Relaxed structures: Mg3Cd4S6Se

One point defect at a time was put into Mg3Cd4S6Se: Cd-on-Mg antisite (site 2 of 3); Cd vacancy (site 4 of 4). The perfect cell has 28 atoms. Its lattice was held, and the atoms relaxed.

Mg3Cd4S6Se (Cm), relaxed in PBEsol:
{"group": "Cm", "cell": {"a": 13.558, "b": 4.102, "c": 12.229, "beta": 95.56}, "sites": [["Cd", "2a", 0.0029, 0, 0.9839], ["Cd", "2a", 0.0716, 0.5, 0.2957], ["Cd", "2a", 0.1445, 0, 0.5785], ["Cd", "2a", 0.2788, 0, 0.1445], ["Mg", "2a", 0.2186, 0.5, 0.8562], ["Mg", "2a", 0.355, 0.5, 0.4324], ["Mg", "2a", 0.4279, 0, 0.7092], ["S", "2a", 0.031, 0, 0.4022], ["S", "2a", 0.1059, 0.5, 0.6871], ["S", "2a", 0.1846, 0, 0.9562], ["S", "2a", 0.2505, 0.5, 0.2574], ["S", "2a", 0.3229, 0, 0.5341], ["S", "2a", 0.39, 0.5, 0.8076], ["Se", "2a", 0.4655, 0, 0.1051]]}

A neutral Cd-on-Mg antisite (site 2 of 3) in Mg3Cd4S6Se (Cm), 28-atom cell, relaxed in r2SCAN:
28
Lattice="-6.8186 2.0596 -0.0094 0 8.2386 0 1.2228 4.1193 -12.2616" pbc="T T T"
Cd 1.162 4.108 -12.085
Cd 1.159 8.25 -12.069
S -1.356 8.241 -11.709
S -1.35 12.356 -11.731
Mg -1.932 6.171 -10.519
Mg -1.917 10.306 -10.503
S -4.311 6.12 -9.946
S -4.3 10.356 -9.938
Cd -4.962 8.237 -8.692
Mg -4.969 12.358 -8.693
S -0.672 6.179 -8.425
S -0.594 10.299 -8.441
Cd -1.286 4.105 -7.092
Cd -1.255 8.254 -7.084
S -3.776 4.115 -6.548
S -3.725 8.243 -6.472
Mg -4.32 6.167 -5.3
Mg -4.315 10.311 -5.287
S 0.077 4.115 -4.947
S 0.088 8.244 -4.928
Cd -0.611 2.064 -3.621
Cd -0.62 6.175 -3.646
S -3.107 6.171 -3.173
S -3.101 10.306 -3.162
Cd -3.624 4.122 -1.763
Cd -3.626 8.236 -1.785
Se -6.221 4.124 -1.292
Se -6.224 8.233 -1.324

A neutral Cd-on-Mg antisite (site 2 of 3) in Mg3Cd4S6Se (Cm), 28-atom cell, relaxed in PBEsol:
28
Lattice="-6.7788 2.0509 -0.0135 0.0002 8.2044 -0.0001 1.2083 4.1024 -12.1692" pbc="T T T"
Cd 1.154 4.093 -12.004
Cd 1.152 8.214 -11.994
S -1.336 12.304 -11.653
S -1.339 8.207 -11.638
Mg -1.922 6.149 -10.444
Mg -1.916 10.26 -10.432
S -4.302 6.106 -9.881
S -4.297 10.302 -9.875
Cd -4.943 8.203 -8.633
Mg -4.955 12.307 -8.635
S -0.612 10.256 -8.361
S -0.669 6.153 -8.347
Cd -1.283 4.091 -7.036
Cd -1.255 8.217 -7.028
S -3.751 4.099 -6.501
S -3.707 8.207 -6.437
Mg -4.3 6.143 -5.256
Mg -4.295 10.266 -5.246
S 0.058 4.098 -4.902
S 0.068 8.209 -4.885
Cd -0.611 2.055 -3.595
Cd -0.619 6.15 -3.616
S -3.083 6.147 -3.134
S -3.077 10.261 -3.125
Cd -3.599 4.105 -1.756
Cd -3.599 8.202 -1.771
Se -6.177 4.106 -1.294
Se -6.178 8.201 -1.32

A neutral Cd vacancy (site 4 of 4) in Mg3Cd4S6Se (Cm), 28-atom cell, spin-polarized, relaxed in r2SCAN:
27
Lattice="-6.8186 2.0596 -0.0094 0 8.2386 0 1.2228 4.1193 -12.2616" pbc="T T T"
Cd 1.164 8.32 -12.069
Cd 0.989 4.152 -12.024
S -1.506 12.337 -11.783
S -1.345 8.246 -11.645
Mg -1.968 6.132 -10.517
Mg -1.962 10.335 -10.485
S -4.37 6.198 -9.929
S -4.348 10.283 -9.895
Mg -4.98 8.233 -8.689
Mg -4.971 12.365 -8.748
S -0.611 6.168 -8.446
S -0.591 10.288 -8.438
Cd -1.222 4.107 -7.085
Cd -1.269 8.23 -7.104
S -3.734 4.11 -6.637
S -3.759 8.235 -6.536
Mg -4.33 10.335 -5.358
Mg -4.216 6.127 -5.324
S 0.18 4.079 -4.948
S 0.068 8.224 -4.921
Cd -0.644 2.059 -3.634
Cd -0.489 6.116 -3.606
S -3.118 2.272 -3.243
S -2.976 5.957 -3.201
Cd -3.702 4.122 -1.622
Se -6.3 4.136 -1.27
Se -6.054 8.322 -1.245

A neutral Cd vacancy (site 4 of 4) in Mg3Cd4S6Se (Cm), 28-atom cell, spin-polarized, relaxed in PBEsol (doubtful):
27
Lattice="-6.7788 2.0509 -0.0135 0.0002 8.2044 -0.0001 1.2083 4.1024 -12.1692" pbc="T T T"
Cd -5.582 10.364 -12.06
Cd 1.118 12.194 -12.047
S -1.301 8.207 -11.687
S -1.343 12.263 -11.734
Mg -1.888 6.103 -10.511
Mg -1.908 10.271 -10.459
S -4.299 6.142 -9.908
S -4.31 10.262 -9.869
Mg -4.953 8.19 -8.679
Mg -4.939 12.317 -8.645
S -0.624 6.141 -8.373
S -0.614 10.258 -8.343
Cd -1.269 4.108 -7.003
Cd -1.293 8.191 -7.037
S -3.755 4.124 -6.482
S -3.774 8.2 -6.51
Mg -4.28 6.17 -5.169
Mg -4.31 10.261 -5.225
S 0.014 8.201 -4.864
S 0.026 4.111 -4.819
Cd -0.749 2.034 -3.567
Cd -0.65 6.173 -3.475
S -3.183 10.19 -3.062
S -3.105 6.255 -3.006
Cd -3.583 4.112 -1.839
Se -5.829 8.221 -1.378
Se -6.183 4.096 -1.299
